Relaxed structures: Sc5InN6

The amount of Si in Sc5InN6 was varied, by putting it in place of one N atom (site 3 of 3) in cells of 48 and 12 atoms. In each cell the atoms and the lattice relaxed.

Sc5InN6 (P-3m1), relaxed in LDA (SIESTA):
{"group": "P-3m1", "cell": {"a": 3.168, "c": 15.411}, "sites": [["In", "1b", 0, 0, 0.5], ["N", "2c", 0, 0, 0.2481], ["N", "2d", "1/3", "2/3", 0.0827], ["N", "2d", "1/3", "2/3", 0.5893], ["Sc", "1a", 0, 0, 0], ["Sc", "2d", "1/3", "2/3", 0.3312], ["Sc", "2d", "1/3", "2/3", 0.8346]]}

Si substituting for N (site 3 of 3) in Sc5InN6 (P-3m1), 4.17% Si, relaxed in r2SCAN (VASP):
{"group": "P3m1", "cell": {"a": 6.479, "c": 15.846}, "sites": [["In", "1c", "2/3", "1/3", 0.4991], ["In", "3d", 0.1662, 0.3324, 0.4985], ["N", "1a", 0, 0, 0.4121], ["N", "1b", "1/3", "2/3", 0.0885], ["N", "1b", "1/3", "2/3", 0.5847], ["N", "1c", "2/3", "1/3", 0.2518], ["N", "1c", "2/3", "1/3", 0.7458], ["N", "3d", 0.0001, 0.5, 0.4123], ["N", "3d", 0.0001, 0.5001, 0.917], ["N", "3d", 0.1664, 0.3328, 0.2513], ["N", "3d", 0.1687, 0.3374, 0.746], ["N", "3d", 0.3328, 0.1664, 0.5853], ["N", "3d", 0.3378, 0.1689, 0.0881], ["Sc", "1a", 0, 0, 0.1681], ["Sc", "1a", 0, 0, 0.6661], ["Sc", "1b", "1/3", "2/3", 0.3328], ["Sc", "1b", "1/3", "2/3", 0.8352], ["Sc", "1c", "2/3", "1/3", 0.9991], ["Sc", "3d", 0.0054, 0.5027, 0.6634], ["Sc", "3d", 0.1756, 0.3511, 0.0092], ["Sc", "3d", 0.3325, 0.1663, 0.3335], ["Sc", "3d", 0.3512, 0.1756, 0.8251], ["Sc", "3d", 0.5027, 0.0054, 0.1703], ["Si", "1a", 0, 0, 0.9172]]}

Si substituting for N (site 3 of 3) in Sc5InN6 (P-3m1), 4.17% Si, relaxed in PBEsol (VASP):
{"group": "P3m1", "cell": {"a": 6.429, "c": 15.721}, "sites": [["In", "1c", "2/3", "1/3", 0.4989], ["In", "3d", 0.1662, 0.3323, 0.4984], ["N", "1a", 0, 0, 0.4115], ["N", "1b", "1/3", "2/3", 0.0887], ["N", "1b", "1/3", "2/3", 0.5857], ["N", "1c", "2/3", "1/3", 0.2515], ["N", "1c", "2/3", "1/3", 0.7463], ["N", "3d", 0.0002, 0.5001, 0.4117], ["N", "3d", 0.0004, 0.5002, 0.917], ["N", "3d", 0.1664, 0.3328, 0.2509], ["N", "3d", 0.1682, 0.3364, 0.7466], ["N", "3d", 0.3331, 0.1665, 0.5862], ["N", "3d", 0.3374, 0.1687, 0.0875], ["Sc", "1a", 0, 0, 0.1679], ["Sc", "1a", 0, 0, 0.6666], ["Sc", "1b", "1/3", "2/3", 0.3323], ["Sc", "1b", "1/3", "2/3", 0.8355], ["Sc", "1c", "2/3", "1/3", 0.9996], ["Sc", "3d", 0.0054, 0.5027, 0.6635], ["Sc", "3d", 0.1762, 0.3523, 0.0096], ["Sc", "3d", 0.3325, 0.1663, 0.3329], ["Sc", "3d", 0.3523, 0.1762, 0.8249], ["Sc", "3d", 0.5026, 0.0052, 0.1701], ["Si", "1a", 0, 0, 0.9176]]}

Si substituting for N (site 3 of 3) in Sc5InN6 (P-3m1), 16.7% Si, relaxed in r2SCAN (VASP):
12
Lattice="1.615 -2.7973 0 1.615 2.7973 0 0 0 17.1163" pbc="T T T"
Sc 0 0 0.69
N 1.615 0.932 1.88
Sc 1.615 -0.932 3.224
N 0 0 4.509
Sc 1.615 0.932 5.79
N 1.615 -0.932 7.078
In 0 0 8.414
N 1.615 0.932 9.825
Sc 1.615 -0.932 11.039
N 0 0 12.398
Sc 1.615 0.932 13.598
Si 1.615 -0.932 15.696

Si substituting for N (site 3 of 3) in Sc5InN6 (P-3m1), 16.7% Si, relaxed in PBEsol (VASP):
12
Lattice="1.6013 -2.7735 0 1.6013 2.7735 0 0 0 17.0464" pbc="T T T"
Sc 0 0 0.712
N 1.601 0.925 1.879
Sc 1.601 -0.925 3.222
N 0 0 4.49
Sc 1.601 0.925 5.764
N 1.601 -0.925 7.035
In 0 0 8.377
N 1.601 0.925 9.787
Sc 1.601 -0.925 10.989
N 0 0 12.343
Sc 1.601 0.925 13.521
Si 1.601 -0.925 15.635

Si substituting for N (site 3 of 3) in Sc5InN6 (P-3m1), 16.7% Si, relaxed in LDA (SIESTA):
12
Lattice="1.5896 -2.7532 0 1.5896 2.7532 0 0 0 16.9123" pbc="T T T"
Sc 0 0 0.705
N 1.59 0.918 1.863
Sc 1.59 -0.918 3.194
N 0 0 4.45
Sc 1.59 0.918 5.714
N 1.59 -0.918 6.968
In 0 0 8.312
N 1.59 0.918 9.721
Sc 1.59 -0.918 10.908
N 0 0 12.25
Sc 1.59 0.918 13.418
Si 1.59 -0.918 15.514
